Relaxed structures: Sn4Si3

In Sn4Si3, every Sn atom was replaced by Ge or Pb. Each began in the structure of Sn4Si3, and the atoms and the lattice relaxed within its symmetry.

Ge4Si3 (R3m), relaxed in r2SCAN:
{"group": "R3m", "cell": {"a": 3.936, "c": 67.471}, "sites": [["Ge", "3a", 0, 0, 0.0347], ["Ge", "3a", 0, 0, 0.0711], ["Ge", "3a", 0, 0, 0.3207], ["Ge", "3a", 0, 0, 0.4658], ["Ge", "3a", 0, 0, 0.6066], ["Ge", "3a", 0, 0, 0.7503], ["Ge", "3a", 0, 0, 0.7866], ["Ge", "3a", 0, 0, 0.8926], ["Si", "3a", 0, 0, 0.1792], ["Si", "3a", 0, 0, 0.2141], ["Si", "3a", 0, 0, 0.3563], ["Si", "3a", 0, 0, 0.5015], ["Si", "3a", 0, 0, 0.6422], ["Si", "3a", 0, 0, 0.9282]]}

Ge4Si3 (R3m), relaxed in PBEsol:
{"group": "R3m", "cell": {"a": 3.933, "c": 67.408}, "sites": [["Ge", "3a", 0, 0, 0.0346], ["Ge", "3a", 0, 0, 0.0711], ["Ge", "3a", 0, 0, 0.3206], ["Ge", "3a", 0, 0, 0.4659], ["Ge", "3a", 0, 0, 0.6066], ["Ge", "3a", 0, 0, 0.7503], ["Ge", "3a", 0, 0, 0.7866], ["Ge", "3a", 0, 0, 0.8926], ["Si", "3a", 0, 0, 0.1792], ["Si", "3a", 0, 0, 0.2141], ["Si", "3a", 0, 0, 0.3563], ["Si", "3a", 0, 0, 0.5016], ["Si", "3a", 0, 0, 0.6422], ["Si", "3a", 0, 0, 0.9282]]}

Pb4Si3 (R3m), unstable to distortion according to a learned potential, relaxed in PBEsol:
{"group": "R3m", "cell": {"a": 4.166, "c": 84.943}, "sites": [["Pb", "3a", 0, 0, 0.1056], ["Pb", "3a", 0, 0, 0.2087], ["Pb", "3a", 0, 0, 0.2472], ["Pb", "3a", 0, 0, 0.3956], ["Pb", "3a", 0, 0, 0.5181], ["Pb", "3a", 0, 0, 0.6854], ["Pb", "3a", 0, 0, 0.9391], ["Pb", "3a", 0, 0, 0.975], ["Si", "3a", 0, 0, 0.0744], ["Si", "3a", 0, 0, 0.3644], ["Si", "3a", 0, 0, 0.4862], ["Si", "3a", 0, 0, 0.6542], ["Si", "3a", 0, 0, 0.7843], ["Si", "3a", 0, 0, 0.8118]]}

Pb4Si3 (R3m), held on the lattice of Sn4Si3, relaxed in r2SCAN:
{"group": "R3m", "cell": {"a": 4.3, "c": 74.265}, "sites": [["Pb", "3a", 0, 0, 0.0287], ["Pb", "3a", 0, 0, 0.0674], ["Pb", "3a", 0, 0, 0.3162], ["Pb", "3a", 0, 0, 0.4757], ["Pb", "3a", 0, 0, 0.6037], ["Pb", "3a", 0, 0, 0.7525], ["Pb", "3a", 0, 0, 0.7905], ["Pb", "3a", 0, 0, 0.8914], ["Si", "3a", 0, 0, 0.1831], ["Si", "3a", 0, 0, 0.2139], ["Si", "3a", 0, 0, 0.3513], ["Si", "3a", 0, 0, 0.5107], ["Si", "3a", 0, 0, 0.6387], ["Si", "3a", 0, 0, 0.9263]]}

Pb4Si3 (R3m), held on the lattice of Sn4Si3, relaxed in PBEsol:
{"group": "R3m", "cell": {"a": 4.278, "c": 74.062}, "sites": [["Pb", "3a", 0, 0, 0.0285], ["Pb", "3a", 0, 0, 0.0672], ["Pb", "3a", 0, 0, 0.3159], ["Pb", "3a", 0, 0, 0.4769], ["Pb", "3a", 0, 0, 0.6033], ["Pb", "3a", 0, 0, 0.7529], ["Pb", "3a", 0, 0, 0.7911], ["Pb", "3a", 0, 0, 0.8909], ["Si", "3a", 0, 0, 0.1826], ["Si", "3a", 0, 0, 0.2136], ["Si", "3a", 0, 0, 0.351], ["Si", "3a", 0, 0, 0.5121], ["Si", "3a", 0, 0, 0.6383], ["Si", "3a", 0, 0, 0.9259]]}
